Relaxed structures: ZnMoO4

In ZnMoO4, one Zn atom in 4 was replaced by Ag or Hg. All runs used one cell of 24 atoms, in which the atoms and the lattice relaxed.

ZnMoO4 (P2/c), relaxed in r2SCAN+D3(BJ)-ATM:
{"group": "P2/c", "cell": {"a": 4.667, "b": 5.723, "c": 4.863, "beta": 90.07}, "sites": [["Mo", "2f", 0.5, 0.3101, 0.25], ["O", "4g", 0.2442, 0.1224, 0.0943], ["O", "4g", 0.282, 0.3947, 0.5602], ["Zn", "2e", 0, 0.1865, 0.75]]}

ZnMoO4 (P2/c), relaxed in PBE0-1/3:
{"group": "P2/c", "cell": {"a": 4.685, "b": 5.749, "c": 4.84, "beta": 90.45}, "sites": [["Mo", "2f", 0.5, 0.3108, 0.25], ["O", "4g", 0.2481, 0.1271, 0.0954], ["O", "4g", 0.2854, 0.3958, 0.5568], ["Zn", "2e", 0, 0.1949, 0.75]]}

Ag substituting for Zn in ZnMoO4 (P2/c), 1 in 4, spin-polarized, relaxed in r2SCAN:
24
Lattice="-4.6794 0 -4.8351 4.7962 0 -4.9279 4.7378 -5.8663 -0.0464" pbc="T T T"
Mo 2.471 -4 -8.566
Zn 0.103 -1.174 -8.602
O 3.662 -5.136 -7.871
O 3.499 -2.352 -7.619
O 1.448 -3.558 -7.045
O 1.28 -0.82 -6.981
Ag 4.811 -4.879 -6.148
Mo 2.449 -1.832 -6.112
O 3.638 -0.723 -5.386
O -1.302 -3.558 -5.159
O 3.415 -3.462 -5.152
O -1.134 -0.82 -5.223
O 6.123 -2.352 -4.678
O 1.384 -2.266 -4.627
O 1.22 -5.076 -4.461
O 5.96 -5.136 -4.426
Mo 2.413 -4.011 -3.684
Zn 0.043 -1.174 -3.602
O 3.605 -5.076 -2.908
O 3.442 -2.266 -2.742
O 1.41 -3.462 -2.216
O 1.187 -0.723 -1.983
Zn 4.752 -4.709 -1.267
Mo 2.376 -1.832 -1.256

Ag substituting for Zn in ZnMoO4 (P2/c), 1 in 4, spin-polarized, relaxed in PBEsol:
24
Lattice="-4.6507 0 -4.8242 4.7766 0 -4.9262 4.7136 -5.8364 -0.051" pbc="T T T"
Mo 2.467 -3.96 -8.557
Zn 0.107 -1.143 -8.591
O 3.651 -5.122 -7.866
O 3.491 -2.342 -7.624
O 1.445 -3.535 -7.027
O 1.271 -0.812 -6.969
Ag 4.792 -4.857 -6.145
Mo 2.441 -1.838 -6.107
O 3.634 -0.716 -5.391
O -1.288 -3.535 -5.161
O 3.41 -3.448 -5.163
O -1.113 -0.812 -5.219
O 6.094 -2.342 -4.666
O 1.386 -2.26 -4.608
O 1.21 -5.053 -4.452
O 5.934 -5.122 -4.424
Mo 2.404 -3.977 -3.682
Zn 0.05 -1.143 -3.597
O 3.598 -5.053 -2.912
O 3.422 -2.26 -2.756
O 1.398 -3.448 -2.201
O 1.174 -0.716 -1.972
Zn 4.729 -4.707 -1.27
Mo 2.367 -1.838 -1.256

Ag substituting for Zn in ZnMoO4 (P2/c), 1 in 4, spin-polarized, relaxed in r2SCAN+D3(BJ)-ATM:
24
Lattice="-4.6719 0 -4.8367 4.7783 0 -4.9197 4.7251 -5.8385 -0.0415" pbc="T T T"
Mo 2.456 -3.982 -8.558
Zn 0.094 -1.152 -8.598
O 3.647 -5.119 -7.865
O 3.485 -2.341 -7.613
O 1.436 -3.543 -7.036
O 1.269 -0.811 -6.975
Ag 4.792 -4.858 -6.139
Mo 2.436 -1.823 -6.106
O 3.625 -0.711 -5.383
O -1.303 -3.543 -5.16
O -1.135 -0.811 -5.221
O 3.403 -3.446 -5.148
O 6.098 -2.341 -4.666
O 1.372 -2.255 -4.62
O 1.211 -5.061 -4.452
O 5.936 -5.119 -4.414
Mo 2.402 -3.994 -3.679
Zn 0.039 -1.152 -3.598
O 3.594 -5.061 -2.907
O 3.432 -2.255 -2.739
O 1.401 -3.446 -2.211
O 1.18 -0.711 -1.976
Zn 4.738 -4.7 -1.261
Mo 2.369 -1.823 -1.253

Ag substituting for Zn in ZnMoO4 (P2/c), 1 in 4, spin-polarized, relaxed in PBE0-1/3 (doubtful: this method may have relaxed the cell to another structure than the given one):
24
Lattice="-4.664 0 -4.7059 4.9074 0 -4.9191 4.7857 -6.0487 -0.1066" pbc="T T T"
Mo 2.606 -4.087 -8.475
Zn 0.222 -1.438 -8.459
O 3.744 -5.192 -7.753
O 3.6 -2.428 -7.517
O 1.551 -3.604 -7.014
O 1.397 -0.878 -6.894
Ag 4.938 -4.997 -6.122
Mo 2.548 -1.9 -6.052
O 3.697 -0.847 -5.283
O 3.508 -3.559 -5.09
O -1.092 -0.878 -5.137
O -1.247 -3.604 -5.017
O 6.276 -2.428 -4.727
O 1.464 -2.383 -4.62
O 1.328 -5.152 -4.47
O 6.131 -5.192 -4.491
Mo 2.484 -4.12 -3.663
Zn 0.082 -1.438 -3.573
O 3.641 -5.152 -2.856
O 3.504 -2.383 -2.706
O 1.46 -3.559 -2.235
O 1.272 -0.847 -2.042
Zn 4.816 -4.616 -1.31
Mo 2.42 -1.9 -1.273

Ag substituting for Zn in ZnMoO4 (P2/c), 1 in 4, spin-polarized, relaxed in HSE06 (doubtful: this method may have relaxed the cell to another structure than the given one):
24
Lattice="-4.6732 0 -4.701 4.944 0 -4.9403 4.8086 -6.1412 -0.1197" pbc="T T T"
Mo 2.641 -4.135 -8.496
Zn 0.247 -1.505 -8.466
O 3.776 -5.248 -7.768
O 3.636 -2.466 -7.533
O 1.574 -3.644 -7.037
O 1.422 -0.904 -6.913
Ag 4.978 -5.067 -6.146
Mo 2.577 -1.936 -6.068
O 3.726 -0.886 -5.28
O 3.542 -3.61 -5.103
O -1.084 -0.904 -5.138
O -1.236 -3.644 -5.015
O 6.32 -2.466 -4.758
O 1.483 -2.43 -4.638
O 1.349 -5.207 -4.498
O 6.18 -5.248 -4.523
Mo 2.506 -4.175 -3.675
Zn 0.091 -1.505 -3.585
O 3.663 -5.207 -2.853
O 3.529 -2.43 -2.712
O 1.47 -3.61 -2.248
O 1.286 -0.886 -2.071
Zn 4.842 -4.641 -1.325
Mo 2.435 -1.936 -1.282

Hg substituting for Zn in ZnMoO4 (P2/c), 1 in 4, relaxed in r2SCAN:
24
Lattice="-4.728 0 -4.8971 4.807 0 -4.9536 4.7675 -5.8512 -0.0283" pbc="T T T"
Zn 0.042 -1.179 -8.704
Mo 2.453 -4.035 -8.634
O 3.649 -5.2 -8.043
O 3.501 -2.367 -7.676
O 1.465 -3.573 -7.078
O 1.258 -0.812 -7.065
Hg 4.817 -4.765 -6.185
Mo 2.423 -1.821 -6.189
O 3.63 -0.728 -5.473
O -1.366 -3.573 -5.235
O 3.43 -3.405 -5.152
O -1.16 -0.812 -5.248
O 6.133 -2.367 -4.694
O 1.376 -2.248 -4.685
O 1.23 -5.041 -4.497
O 5.985 -5.2 -4.327
Mo 2.413 -3.983 -3.708
Zn 0.057 -1.179 -3.609
O 3.597 -5.041 -2.919
O 3.45 -2.248 -2.731
O 1.397 -3.405 -2.264
O 1.196 -0.728 -1.943
Zn 4.777 -4.688 -1.26
Mo 2.404 -1.821 -1.227

Hg substituting for Zn in ZnMoO4 (P2/c), 1 in 4, relaxed in PBEsol:
24
Lattice="-4.7063 0 -4.8849 4.7923 0 -4.9485 4.7493 -5.8308 -0.0318" pbc="T T T"
Zn 0.047 -1.157 -8.692
Mo 2.45 -4.001 -8.62
O 3.652 -5.177 -8.04
O 3.491 -2.36 -7.678
O 1.467 -3.557 -7.053
O 1.25 -0.814 -7.052
Hg 4.803 -4.77 -6.178
Mo 2.419 -1.83 -6.178
O 3.63 -0.724 -5.472
O -1.359 -3.557 -5.239
O 3.426 -3.394 -5.161
O -1.142 -0.814 -5.24
O 6.115 -2.36 -4.677
O 1.382 -2.243 -4.661
O 1.223 -5.022 -4.489
O 5.954 -5.177 -4.315
Mo 2.407 -3.955 -3.703
Zn 0.06 -1.157 -3.6
O 3.591 -5.022 -2.918
O 3.432 -2.243 -2.746
O 1.388 -3.394 -2.246
O 1.184 -0.724 -1.935
Zn 4.76 -4.688 -1.261
Mo 2.395 -1.83 -1.229

Hg substituting for Zn in ZnMoO4 (P2/c), 1 in 4, relaxed in r2SCAN+D3(BJ)-ATM:
24
Lattice="-4.7191 0 -4.8964 4.7918 0 -4.947 4.7555 -5.8252 -0.0253" pbc="T T T"
Zn 0.038 -1.161 -8.702
Mo 2.441 -4.016 -8.626
O 3.637 -5.182 -8.039
O 3.489 -2.357 -7.669
O 1.455 -3.557 -7.068
O 1.249 -0.803 -7.059
Hg 4.801 -4.745 -6.177
Mo 2.409 -1.813 -6.182
O 3.619 -0.717 -5.47
O -1.364 -3.557 -5.236
O -1.158 -0.803 -5.245
O 3.42 -3.389 -5.146
O 6.113 -2.357 -4.686
O 1.366 -2.238 -4.678
O 1.222 -5.029 -4.491
O 5.965 -5.182 -4.316
Mo 2.405 -3.969 -3.704
Zn 0.053 -1.161 -3.602
O 3.588 -5.029 -2.917
O 3.444 -2.238 -2.729
O 1.39 -3.389 -2.261
O 1.191 -0.717 -1.938
Zn 4.765 -4.68 -1.256
Mo 2.401 -1.813 -1.226

Hg substituting for Zn in ZnMoO4 (P2/c), 1 in 4, relaxed in PBE0-1/3 (doubtful: it relaxed to a cell whose proportions differ from the given one's by over 8%):
24
Lattice="-4.6893 0 -4.6826 4.9843 0 -4.9458 4.8368 -6.2323 -0.1316" pbc="T T T"
Mo 2.676 -4.218 -8.491
O 3.798 -5.36 -7.818
O 3.685 -2.547 -7.522
O 1.624 -3.708 -7.033
O 1.475 -0.964 -6.964
Hg 5.021 -5.066 -6.149
Mo 2.606 -1.971 -6.089
Zn 0.184 -4.627 -6.018
O 3.747 -0.929 -5.304
O 3.582 -3.598 -5.068
O -1.106 -0.964 -5.072
O -1.255 -3.708 -5.002
O 6.357 -2.547 -4.777
O 1.497 -2.452 -4.667
O 6.244 -5.36 -4.481
O 1.393 -5.21 -4.512
Zn 4.94 -1.606 -3.797
Mo 2.529 -4.184 -3.676
Zn 0.118 -1.606 -3.556
O 3.665 -5.21 -2.841
O 3.561 -2.452 -2.685
O 1.476 -3.598 -2.284
O 1.311 -0.929 -2.049
Mo 2.452 -1.971 -1.264

Hg substituting for Zn in ZnMoO4 (P2/c), 1 in 4, relaxed in HSE06 (doubtful: it relaxed to a cell whose proportions differ from the given one's by over 8%):
24
Lattice="-4.6884 0 -4.6458 5.0476 0 -4.9707 4.868 -6.4615 -0.1624" pbc="T T T"
Mo 2.748 -4.316 -8.496
O 3.848 -5.477 -7.785
O 3.751 -2.652 -7.522
O 1.664 -3.807 -7.061
O 1.539 -1.054 -6.974
Hg 5.092 -5.292 -6.173
Mo 2.668 -2.068 -6.086
Zn 0.224 -4.704 -6.01
O 3.799 -1.023 -5.279
O 3.636 -3.713 -5.073
O -1.215 -3.807 -4.959
O -1.09 -1.054 -5.046
O 6.434 -2.652 -4.824
O 1.53 -2.563 -4.685
O 6.337 -5.477 -4.561
O 1.437 -5.334 -4.542
Zn 5.006 -1.769 -3.814
Mo 2.569 -4.304 -3.687
Zn 0.131 -1.769 -3.561
O 3.701 -5.334 -2.833
O 3.607 -2.563 -2.689
O 1.501 -3.713 -2.302
O 1.339 -1.023 -2.096
Mo 2.47 -2.068 -1.289
